Computed properties of ZrNi2Sb (P63/mmc)

ZrNi2Sb was modelled from HfNi2Sb (P63/mmc) by replacing Hf by Zr.

Method
PBEsol: plane-wave DFT (VASP), gave the structure
SevenNet-0: machine-learned potential, relaxed for itself

Computing times, on virtual CPUs of a shared Intel Xeon server
Method | k-points | One run
PBEsol (VASP) | 10×10×4 | 2 min on 1 CPU
r2SCAN (VASP) | 10×10×4 | 8.8 min on 2 CPUs
SevenNet-0 | n/a | under 1 s on 1 CPU
One run is the wall time to compute the 8-atom cell from scratch, at fixed geometry with those k-points, plus any analysis of its bands, orbitals and charges, which differs between methods.

The properties listed below are for a state with no moment on Ni. The density of states is a broadened average over interpolated bands, and can be 20% or more from the value at the Fermi level itself.

Properties
Property | PBEsol | SevenNet-0
Formation energy (eV/atom) | −0.622 | −0.570
Volume per atom (Å³) | 15.52 | 16.15
Bulk modulus (GPa) | n/a | 142
Density of states at E_F (states/eV per atom) | 0.74 | n/a

It has no band gap in PBEsol, and the states at the Fermi level are mainly Ni d.

Stability
At 0 K, SevenNet-0 finds no imaginary vibration in a supercell of 32 atoms.

Structure
data_ZrNi2Sb
_symmetry_space_group_name_H-M 'P63/mmc'
_symmetry_Int_Tables_number 194
_cell_length_a 4.185
_cell_length_b 4.185
_cell_length_c 8.186
_cell_angle_alpha 90
_cell_angle_beta 90
_cell_angle_gamma 120
loop_
_atom_site_label
_atom_site_fract_x
_atom_site_fract_y
_atom_site_fract_z
Ni1 0.6667 0.3333 0.0955
Sb1 0 0 0
Zr1 0.3333 0.6667 0.25